Relaxed structures from a DFT study of Y on Ti's site in SrTiO3 (Pm-3m)

They can include metastable forms and reference structures, such as a clean host or a free molecule. Learned potentials proposed many of the starting structures, and made any amorphous part.

A periodic cell (O36Sr12Ti11Y, charge +1), relaxed in r2SCAN:
60
Lattice="3.9067 7.8133 3.9067 3.9067 3.9067 -7.8133 -3.9067 7.8133 -3.9067" pbc="T T T"
O 0.588 12.095 -9.662
O 1.841 9.805 -7.869
O -1.786 9.89 -7.863
O 2.2 5.952 -7.808
Sr -0.018 7.872 -7.8
Sr 3.993 11.7 -7.682
O 2.286 13.677 -7.647
Sr -0.068 11.67 -7.476
O 3.931 9.791 -6.031
O 3.941 17.418 -6.021
Ti 1.868 5.824 -5.902
Ti -2.007 9.736 -5.872
Ti 5.841 9.745 -5.872
O 2.011 11.696 -5.855
O 0.029 13.632 -5.93
Ti 5.865 13.627 -5.853
O 2.101 7.763 -5.807
Ti 1.997 9.79 -5.815
O 5.823 11.748 -5.792
Ti 1.976 13.711 -5.812
O 0.044 9.745 -5.734
O 1.931 15.609 -5.746
O 3.99 13.768 -5.615
O 3.849 5.619 -5.501
O -2.161 9.555 -4.063
Sr 0.137 7.785 -4.021
O 1.775 5.785 -3.887
O -1.855 6.136 -3.866
Sr 3.94 7.843 -3.855
O 5.777 9.674 -3.936
O 2.221 9.811 -3.929
Sr 3.896 11.721 -3.906
Sr 0.032 11.767 -3.933
O 1.879 13.526 -3.862
O 0.229 9.64 -2.266
O 1.973 15.608 -2.168
O -1.773 3.94 -2.072
O 5.775 11.712 -2.108
O 3.923 13.721 -2.079
Ti -1.955 5.722 -1.965
Ti 1.928 5.925 -1.962
O 2.127 7.806 -2.031
Y -1.81 9.728 -1.964
Ti 5.912 9.798 -1.952
Ti 1.931 13.695 -1.959
O 1.869 3.919 -1.856
Ti 2.045 9.777 -1.931
O 0.017 13.649 -1.876
O -0.06 6.167 -1.832
O 3.972 9.745 -1.823
O 2.015 11.732 -1.8
Sr 0.013 3.96 -0.022
O 2.058 5.978 -0.018
Sr 3.923 7.795 -0.037
O 1.806 9.697 0.005
Sr 0.044 11.723 0.024
Sr 3.974 11.676 -0.032
O 3.909 9.71 1.721
O 1.908 3.989 1.8
Sr 3.821 7.743 3.718

A periodic cell (O78Sr26Ti25Y, charge -1), relaxed in r2SCAN:
130
Lattice="11.72 3.9067 0 0 11.72 -3.9067 3.9067 0 11.72" pbc="T T T"
O 1.997 7.784 -2.163
O 11.718 13.58 -2.053
O 7.825 9.694 -2.033
Ti 9.763 9.774 -1.961
O 5.96 11.698 -2.038
O 5.846 7.805 -1.854
Ti 1.948 9.732 -1.94
O 3.926 9.764 -1.863
Ti 5.867 9.778 -1.939
Ti 9.761 13.66 -1.943
O 11.72 9.786 -1.842
O 9.714 11.708 -1.815
O 7.848 13.704 -1.8
O 1.906 11.554 -1.64
O 1.695 1.679 -0.154
Sr 3.963 3.949 -0.028
Sr 7.833 3.917 0.003
O 5.738 5.768 0.007
O 9.922 5.963 0.019
O 2.042 6.124 -0.011
Sr 3.948 7.83 0.007
Sr 7.82 7.817 0.002
Sr 11.696 7.855 -0.025
O 1.872 9.504 0.032
O 9.681 9.667 0.017
O 5.953 9.868 0.004
Sr 3.937 11.68 0.044
Sr 7.813 11.719 0.015
Sr 11.684 11.705 0.009
O 9.897 13.766 0.014
O 4.073 1.88 1.659
O 2.01 4.074 1.663
O 7.787 5.831 1.822
O 5.921 7.827 1.835
O 1.981 11.725 1.81
O 7.818 13.65 1.809
O 9.791 3.897 1.867
Ti 1.946 9.748 1.947
O 3.915 9.749 1.862
O 11.709 9.771 1.884
O 9.789 11.73 1.874
Y 1.957 1.954 1.963
Ti 5.889 1.955 1.968
Ti 1.965 5.897 1.954
Ti 5.872 5.875 1.959
Ti 9.745 5.86 1.955
Ti 5.869 9.761 1.978
Ti 9.765 9.756 1.956
Ti 9.746 13.661 1.967
O 5.844 3.917 2.061
O 3.917 5.955 2.073
O 9.674 7.836 2.059
O 7.809 9.841 2.054
O 5.83 11.726 2.066
O 11.723 13.717 2.071
O 1.918 7.844 2.185
O 11.561 5.934 2.268
O 5.713 1.851 3.909
Sr 7.801 3.898 3.921
Sr 3.985 3.995 3.948
O 9.523 5.776 3.948
O 5.968 5.978 3.92
Sr 3.91 7.824 3.928
Sr 7.807 7.825 3.922
O 5.773 9.61 3.903
O 13.591 9.598 3.93
O 9.854 9.853 3.921
Sr 3.907 11.703 3.904
Sr 7.821 11.725 3.903
Sr 11.702 11.715 3.912
O 9.644 13.587 3.91
O 13.796 13.828 3.918
Sr 11.67 3.866 3.953
Sr 11.682 7.852 3.96
O 2.221 2.227 4.08
O 5.898 11.697 5.63
O 5.881 3.913 5.729
O 11.711 5.846 5.71
O 13.693 11.72 5.737
O 11.738 13.646 5.7
O 3.906 5.853 5.78
Ti 9.769 5.853 5.844
O 9.787 7.815 5.787
O 7.819 9.744 5.787
Ti 13.655 13.659 5.835
Ti 5.846 1.964 5.892
Ti 5.885 5.876 5.9
Ti 13.685 5.862 5.886
Ti 13.682 9.744 5.864
Ti 5.858 9.79 5.872
Ti 9.77 9.768 5.869
Ti 9.771 13.681 5.892
O 9.742 3.912 5.962
O 7.803 5.888 6.042
O 5.849 7.814 6.004
O 3.915 9.774 5.961
O 11.722 9.79 5.953
O 9.754 11.719 5.954
O 3.925 1.97 6.112
O 13.642 7.837 6.109
O 6.06 2.095 7.796
Sr 3.914 3.924 7.833
Sr 7.837 3.925 7.827
Sr 11.703 3.888 7.816
O 5.746 5.706 7.822
O 9.898 5.947 7.83
Sr 3.91 7.804 7.809
Sr 7.839 7.82 7.826
Sr 11.719 7.81 7.835
O 9.688 9.681 7.82
O 5.951 9.937 7.811
O 13.767 9.924 7.838
Sr 7.859 11.683 7.776
Sr 11.732 11.71 7.814
O 13.573 13.557 7.822
Sr 15.555 15.54 7.789
O 13.48 5.72 7.851
O 3.896 1.937 9.536
O 9.799 3.902 9.685
O 7.819 5.817 9.67
O 13.711 7.809 9.675
Ti 5.855 1.953 9.759
Ti 13.692 5.85 9.752
Ti 5.873 5.88 9.788
Ti 9.793 5.874 9.769
O 7.831 1.969 9.936
O 5.84 3.904 9.931
O 13.66 3.902 9.916
O 11.723 5.885 9.931
O 10.017 2.039 11.7

A periodic cell (O36Sr12Ti11Y, charge -1), relaxed in r2SCAN:
60
Lattice="3.9067 7.8133 3.9067 3.9067 3.9067 -7.8133 -3.9067 7.8133 -3.9067" pbc="T T T"
Y 1.951 13.673 -9.767
Sr 3.877 7.829 -7.839
O 1.975 9.719 -7.81
Sr -0.033 11.7 -7.778
O 1.915 13.663 -7.656
Ti 1.904 5.856 -5.863
O 3.747 5.857 -5.877
Ti -1.959 9.764 -5.906
O 0.014 9.78 -5.917
Ti 1.947 9.764 -5.855
O 3.901 9.821 -5.875
Ti 5.848 9.806 -5.87
O 3.906 13.662 -5.851
Ti 5.857 13.672 -5.86
O 5.846 15.589 -5.863
O 3.904 17.543 -5.862
O -0.035 5.897 -5.845
O 1.92 7.825 -5.847
O 5.871 7.973 -5.843
O 1.934 11.707 -5.82
O -0.014 13.663 -5.796
Ti 1.955 13.673 -5.815
O 1.952 15.629 -5.814
O -1.929 9.78 -4.065
O 1.915 5.886 -3.897
Sr 0.03 7.791 -3.934
Sr 3.876 7.83 -3.879
O 1.998 9.742 -3.918
O 5.868 9.824 -3.901
Sr 0.027 11.74 -3.935
Sr 3.894 11.723 -3.898
O 1.952 13.646 -3.873
O 5.816 13.674 -3.912
Sr 3.899 15.62 -3.897
O 1.98 3.918 -1.997
Ti 1.955 5.857 -1.956
O -1.934 7.654 -1.968
O 1.978 7.802 -1.969
O 3.94 9.727 -1.965
O 0.158 9.78 -1.951
Ti 5.872 9.765 -1.968
O 2.011 11.721 -1.969
O 0.005 13.724 -1.952
O 1.964 15.626 -1.997
Ti -1.946 5.818 -1.945
O 0.007 5.791 -1.942
Ti 1.998 9.766 -1.948
O 5.804 11.719 -1.935
Ti 1.937 13.671 -1.94
O 1.926 5.909 -0.005
Sr 0.026 7.79 0.023
Sr 3.911 7.816 -0.01
O 1.989 9.763 0.004
O 5.865 9.793 -0.034
Sr 0.025 11.733 0.025
Sr 3.914 11.714 -0.006
O 1.941 13.615 -0.005
O 3.904 9.777 1.936
O 1.963 7.848 1.959
Sr 3.873 7.798 3.874

A periodic cell (O36Sr12Ti11Y, charge +1), relaxed in HSE06:
60
Lattice="3.9067 7.8133 3.9067 3.9067 3.9067 -7.8133 -3.9067 7.8133 -3.9067" pbc="T T T"
O 0.576 12.157 -9.67
O 1.861 9.816 -7.883
O -1.799 9.864 -7.867
O 2.176 5.925 -7.806
Sr -0.022 7.863 -7.796
Sr 4 11.683 -7.686
O 2.275 13.67 -7.644
Sr -0.076 11.662 -7.5
O 3.935 9.791 -6.015
O 3.935 17.424 -6.001
Ti 1.853 5.833 -5.904
Ti -2.016 9.737 -5.864
Ti 5.835 9.739 -5.869
O 0.033 13.617 -5.921
Ti 5.857 13.604 -5.85
O 2.091 7.765 -5.825
O 0.051 9.746 -5.757
Ti 1.99 9.804 -5.811
O 2.006 11.693 -5.843
O 5.837 11.748 -5.808
Ti 1.974 13.72 -5.828
O 1.934 15.603 -5.767
O 3.994 13.755 -5.635
O 3.849 5.635 -5.543
O -2.128 9.59 -4.066
Sr 0.135 7.773 -4.027
O 1.792 5.801 -3.884
O -1.869 6.099 -3.863
O 5.792 9.701 -3.939
O 2.199 9.795 -3.939
Sr 3.892 11.715 -3.9
Sr 0.044 11.779 -3.949
O 1.891 13.551 -3.859
Sr 3.926 7.851 -3.84
O 0.239 9.616 -2.239
O 5.776 11.71 -2.072
O 3.926 13.713 -2.06
O 1.977 15.609 -2.134
O -1.784 3.931 -2.048
Ti -1.951 5.695 -1.962
Ti 1.932 5.928 -1.962
O 2.126 7.802 -2.017
Y -1.801 9.752 -1.961
Ti 1.916 13.692 -1.972
O 1.877 3.922 -1.879
Ti 2.043 9.776 -1.922
Ti 5.906 9.803 -1.942
O 0.022 13.662 -1.885
O -0.056 6.143 -1.847
O 3.97 9.745 -1.848
O 2.011 11.729 -1.822
Sr 0.008 3.956 -0.025
O 2.045 5.964 -0.017
Sr 3.927 7.798 -0.045
O 1.83 9.71 0.006
Sr 0.048 11.737 0.038
Sr 3.974 11.677 -0.026
O 3.914 9.711 1.748
O 1.917 4.004 1.822
Sr 3.828 7.74 3.726

A periodic cell (O36Sr12Ti11Y, charge -1), relaxed in HSE06:
60
Lattice="3.9067 7.8133 3.9067 3.9067 3.9067 -7.8133 -3.9067 7.8133 -3.9067" pbc="T T T"
Y 1.958 13.678 -9.76
Ti 1.96 9.762 -9.747
O 1.91 11.559 -9.466
O 2.124 6.002 -7.783
Sr 0.007 7.81 -7.8
O 1.853 9.54 -7.77
O -1.822 9.938 -7.826
Sr -0.042 11.699 -7.755
Sr 3.935 11.685 -7.765
O 2.209 13.928 -7.638
O 3.92 9.767 -5.999
O 1.984 11.724 -6.004
O 0.012 13.634 -5.973
O 3.906 17.51 -5.962
Ti 1.951 5.865 -5.863
Ti -1.971 9.762 -5.864
Ti 1.956 9.764 -5.856
Ti 1.978 13.692 -5.848
O 1.895 7.828 -5.673
O 0.009 9.819 -5.718
O 5.841 11.761 -5.71
O 3.749 5.919 -5.56
O 3.936 13.703 -5.637
O 1.914 15.645 -5.632
O -2.196 9.523 -4.066
Sr 0.037 7.772 -3.954
Sr 0.051 11.763 -3.953
O 1.752 5.722 -3.855
O -1.847 6.005 -3.884
Sr 3.885 7.864 -3.856
O 5.77 9.64 -3.903
O 2.178 9.918 -3.928
Sr 3.931 11.741 -3.894
Sr 7.738 11.66 -3.932
O 1.846 13.512 -3.874
O 0.17 9.717 -2.234
O 2.012 15.621 -2.162
O 2.031 7.815 -2.112
O 5.876 11.72 -2.08
O 3.892 13.662 -2.056
Ti 1.954 5.875 -1.963
Ti 1.97 9.781 -1.965
Ti 1.958 13.696 -1.97
Ti 5.864 9.76 -1.931
O 1.942 3.913 -1.785
O 0.007 5.872 -1.793
O 3.94 9.79 -1.821
O 1.952 11.732 -1.801
O 0.025 13.759 -1.832
Sr -0.02 3.953 -0.041
O 2.068 6.097 -0.015
Sr 3.911 7.83 -0.007
O 1.793 9.642 -0.001
Sr 3.9 11.718 -0.008
Sr 0.077 11.798 0.032
O 2.022 4.077 1.688
O 3.892 9.752 1.745
O 1.992 11.695 1.827
Ti 1.952 5.879 1.931
Ti 1.955 9.773 1.943

A periodic cell (O36Sr12Ti11Y, net moment 1 μB), relaxed in HSE06:
60
Lattice="3.9067 7.8133 3.9067 3.9067 3.9067 -7.8133 -3.9067 7.8133 -3.9067" pbc="T T T"
Y 1.9 13.687 -9.743
O 1.957 11.57 -9.531
O 2.224 5.995 -7.782
Sr -0.005 7.849 -7.816
O 1.914 9.588 -7.801
O -1.828 9.935 -7.839
Sr 3.899 11.703 -7.77
Sr -0.004 11.645 -7.711
O 2.249 13.891 -7.635
Ti 1.908 5.863 -5.969
O 3.915 9.813 -5.962
O 1.967 11.732 -5.972
O 3.921 17.526 -5.959
Ti 1.957 9.752 -5.859
O 0.016 13.667 -5.948
Ti -1.984 9.773 -5.847
Ti 5.831 9.776 -5.814
Ti 1.994 13.699 -5.838
O 1.924 7.828 -5.738
O 0.01 9.789 -5.748
O 5.867 11.758 -5.718
O 1.937 15.644 -5.651
O 3.962 13.695 -5.606
O 3.684 5.853 -5.31
O -2.227 9.548 -4.047
O 1.854 5.732 -3.909
O -1.878 5.983 -3.908
Sr 0.018 7.804 -3.939
O 5.794 9.624 -3.92
O 2.132 9.886 -3.925
Sr 0.062 11.736 -3.93
Sr 3.886 11.717 -3.909
O 1.864 13.522 -3.863
Sr 3.872 7.891 -3.811
O 0.127 9.759 -2.193
O 2.011 7.824 -2.098
O 5.857 11.71 -2.138
O 2.001 15.62 -2.142
O 0.067 5.846 -1.97
Ti -1.974 5.858 -1.977
Ti 1.943 9.781 -1.969
Ti 1.929 13.695 -1.979
O 3.921 13.676 -2.033
Ti 5.849 9.777 -1.911
O 0.012 13.718 -1.863
O 1.987 3.916 -1.796
Ti 1.996 5.896 -1.842
O 3.939 9.776 -1.839
O 1.981 11.726 -1.82
Sr -0.012 4.006 -0.099
O 2.03 6.098 -0.024
Sr 3.93 7.839 0.005
O 1.794 9.65 0.002
Sr 3.894 11.702 -0.02
Sr 0.078 11.779 0.028
O 1.946 4.073 1.659
O 3.909 9.769 1.724
O 1.998 11.695 1.835
Ti 1.959 9.768 1.905
Sr 3.849 7.724 3.849

A periodic cell (O36Sr12Ti11Y, charge +1), relaxed in DD-RSH-CAM:
60
Lattice="3.9067 7.8133 3.9067 3.9067 3.9067 -7.8133 -3.9067 7.8133 -3.9067" pbc="T T T"
O 0.561 12.211 -9.685
O -1.823 9.847 -7.863
O 1.884 9.825 -7.886
O 2.141 5.904 -7.805
Sr -0.032 7.854 -7.793
Sr 3.948 15.649 -7.766
Sr 4.008 11.679 -7.693
O 2.243 13.662 -7.641
Sr -0.078 11.663 -7.52
O 3.935 9.797 -5.992
O 3.944 17.434 -5.977
Ti 1.842 5.83 -5.899
Ti -2.01 9.732 -5.869
Ti 5.839 9.751 -5.87
O 0.033 13.615 -5.911
O 2.073 7.762 -5.838
O 0.058 9.747 -5.786
Ti 1.99 9.802 -5.815
O 2.004 11.691 -5.834
O 5.847 11.748 -5.824
Ti 5.861 13.602 -5.849
Ti 1.98 13.713 -5.833
O 1.94 15.603 -5.778
O 3.992 13.736 -5.662
O 3.837 5.679 -5.589
O -2.083 9.616 -4.073
Sr 0.135 7.777 -4.026
Sr 0.051 11.784 -3.962
O 1.808 5.817 -3.885
O -1.88 6.064 -3.853
O 5.812 9.721 -3.936
O 2.171 9.784 -3.941
Sr 3.893 11.708 -3.897
O 1.905 13.57 -3.861
Sr 3.919 7.863 -3.833
O 0.237 9.596 -2.188
O 1.975 15.605 -2.114
O -1.802 3.917 -2.025
Ti -1.946 5.675 -1.957
Ti 1.941 5.921 -1.963
O 2.13 7.795 -2.004
Y -1.808 9.778 -1.961
O 5.769 11.712 -2.044
Ti 1.918 13.685 -1.975
O 3.917 13.706 -2.041
O 1.885 3.922 -1.898
O -0.051 6.11 -1.862
O 3.971 9.744 -1.87
Ti 2.038 9.767 -1.921
Ti 5.905 9.805 -1.944
O 0.026 13.669 -1.899
O 2.003 11.723 -1.845
Sr 0.015 3.952 -0.021
O 2.033 5.955 -0.02
Sr 3.931 7.8 -0.047
O 1.862 9.715 0.009
Sr 3.97 11.674 -0.025
O 1.931 4.025 1.84
O 3.916 9.713 1.781
Sr 3.84 7.74 3.724

A periodic cell (O36Sr12Ti11Y, charge -1), relaxed in DD-RSH-CAM:
60
Lattice="3.9067 7.8133 3.9067 3.9067 3.9067 -7.8133 -3.9067 7.8133 -3.9067" pbc="T T T"
Y 1.958 13.678 -9.759
Ti 1.96 9.755 -9.749
O 1.912 11.555 -9.505
O 2.099 5.984 -7.785
Sr 0.007 7.813 -7.802
O 1.869 9.563 -7.774
O -1.832 9.924 -7.835
Sr -0.039 11.7 -7.759
Sr 3.936 11.687 -7.768
O 2.182 13.901 -7.634
O 3.918 9.78 -5.979
O 1.977 11.724 -5.974
O 3.908 17.509 -5.954
Ti 1.944 5.864 -5.862
Ti -1.97 9.763 -5.872
Ti 1.955 9.766 -5.855
O 0.01 13.635 -5.947
Ti 1.978 13.692 -5.838
O 1.894 7.831 -5.697
O 0.011 9.819 -5.748
O 5.843 11.767 -5.723
O 3.933 13.699 -5.658
O 1.921 15.642 -5.655
O 3.746 5.915 -5.595
O -2.165 9.549 -4.07
Sr 0.037 7.777 -3.951
Sr 0.045 11.759 -3.952
O 1.769 5.744 -3.858
O -1.86 5.976 -3.882
Sr 3.88 7.864 -3.858
O 5.784 9.665 -3.904
O 2.159 9.899 -3.923
Sr 3.923 11.736 -3.895
Sr 7.749 11.669 -3.935
O 1.854 13.527 -3.864
O 0.175 9.721 -2.194
O 2.032 7.811 -2.089
O 5.869 11.724 -2.065
O 2.005 15.623 -2.141
Ti 1.956 5.875 -1.96
Ti 1.977 9.781 -1.963
Ti 1.956 13.694 -1.966
O 3.884 13.669 -2.038
Ti 5.865 9.762 -1.934
O 1.948 3.914 -1.817
O 0.008 5.861 -1.811
O 3.948 9.785 -1.84
O 1.96 11.729 -1.819
O 0.02 13.757 -1.84
Sr -0.019 3.951 -0.041
O 2.055 6.077 -0.009
Sr 3.91 7.829 -0.006
O 1.82 9.659 0.001
Sr 3.906 11.721 -0.008
Sr 0.069 11.789 0.03
O 2.017 4.082 1.724
O 3.898 9.755 1.769
O 1.99 11.689 1.843
Ti 1.953 5.886 1.934
Ti 1.956 9.773 1.944

A periodic cell (O36Sr12Ti11Y, net moment 1 μB), relaxed in DD-RSH-CAM:
60
Lattice="3.9067 7.8133 3.9067 3.9067 3.9067 -7.8133 -3.9067 7.8133 -3.9067" pbc="T T T"
Y 1.898 13.69 -9.742
O 1.964 11.558 -9.561
O 2.195 5.986 -7.79
Sr -0.006 7.849 -7.815
O 1.922 9.603 -7.801
O -1.835 9.929 -7.847
Sr 3.897 11.711 -7.761
Sr 0.003 11.648 -7.721
O 2.22 13.87 -7.624
Ti 1.917 5.864 -5.978
O 3.917 9.819 -5.951
O 1.962 11.729 -5.953
O 3.924 17.525 -5.95
Ti 1.961 9.75 -5.86
Ti -1.979 9.775 -5.858
O 0.013 9.793 -5.766
Ti 5.837 9.785 -5.811
Ti 1.99 13.698 -5.831
O 1.919 7.83 -5.749
O 5.872 11.763 -5.728
O 1.94 15.644 -5.665
O 3.957 13.693 -5.629
O 3.674 5.855 -5.352
O -2.196 9.565 -4.061
O 1.826 5.745 -3.9
O -1.882 5.964 -3.907
Sr 0.01 7.817 -3.945
O 5.8 9.643 -3.919
O 2.122 9.869 -3.923
Sr 0.065 11.736 -3.928
Sr 3.883 11.717 -3.913
O 1.871 13.537 -3.86
Sr 3.877 7.887 -3.822
O 0.14 9.761 -2.166
O 2.014 7.817 -2.085
O 5.849 11.712 -2.123
O 1.996 15.62 -2.128
Ti -1.97 5.85 -1.975
O 0.07 5.837 -1.964
O 3.915 5.855 -2.038
Ti 1.95 9.775 -1.972
Ti 1.938 13.692 -1.975
O 3.92 13.677 -2.02
O 3.946 9.771 -1.852
Ti 5.854 9.781 -1.918
O 0.019 13.722 -1.865
O 1.987 3.919 -1.808
Ti 1.993 5.895 -1.823
O 1.984 11.723 -1.837
Sr -0.017 3.995 -0.087
O 2.022 6.084 -0.015
Sr 3.933 7.84 0.007
O 1.818 9.664 0.002
Sr 3.878 11.687 -0.022
Sr 0.068 11.774 0.029
O 1.951 4.087 1.691
O 3.911 9.772 1.74
O 1.996 11.69 1.844
Ti 1.958 9.766 1.906
Sr 3.854 7.731 3.848

A periodic cell (O36Sr12Ti11Y, charge -1), relaxed in r2SCAN:
60
Lattice="3.9067 7.8133 3.9067 3.9067 3.9067 -7.8133 -3.9067 7.8133 -3.9067" pbc="T T T"
Y 1.958 13.678 -9.76
Ti 1.961 9.748 -9.749
O 1.903 11.57 -9.471
O 2.118 5.999 -7.787
Sr 0.006 7.812 -7.802
O 1.855 9.544 -7.776
O -1.82 9.938 -7.831
Sr -0.03 11.708 -7.766
Sr 3.925 11.698 -7.781
O 2.209 13.928 -7.649
O 3.918 9.773 -5.991
O 1.98 11.726 -5.995
O 0.013 13.632 -5.965
O 3.911 17.504 -5.965
Ti 1.937 5.864 -5.861
Ti -1.969 9.765 -5.879
Ti 1.955 9.765 -5.854
Ti 1.976 13.69 -5.832
O 1.891 7.827 -5.681
O 0.006 9.821 -5.731
O 5.841 11.762 -5.707
O 3.759 5.924 -5.562
O 3.932 13.7 -5.639
O 1.915 15.639 -5.635
O -2.19 9.522 -4.055
O 1.753 5.726 -3.866
O -1.849 5.995 -3.884
Sr 0.025 7.785 -3.941
Sr 3.893 7.857 -3.868
O 5.772 9.648 -3.906
O 2.174 9.917 -3.922
Sr 0.037 11.75 -3.944
Sr 3.925 11.738 -3.895
Sr 7.755 11.674 -3.918
O 1.843 13.511 -3.869
O 0.16 9.712 -2.225
O 2.011 15.625 -2.159
O 2.037 7.815 -2.104
O 5.873 11.724 -2.081
O 3.886 13.664 -2.051
Ti 1.956 5.875 -1.962
Ti 1.984 9.781 -1.963
Ti 1.954 13.694 -1.963
Ti 5.869 9.76 -1.938
O 1.945 3.913 -1.795
O 0.006 5.868 -1.8
O 3.945 9.789 -1.827
O 1.957 11.73 -1.801
O 0.016 13.762 -1.829
Sr -0.008 3.942 -0.028
O 2.068 6.094 -0.012
Sr 3.911 7.83 -0.005
O 1.802 9.644 -0.002
Sr 3.905 11.718 -0.007
Sr 0.063 11.783 0.015
O 2.027 4.067 1.695
O 3.899 9.754 1.751
O 1.994 11.694 1.829
Ti 1.952 5.894 1.934
Ti 1.955 9.773 1.946
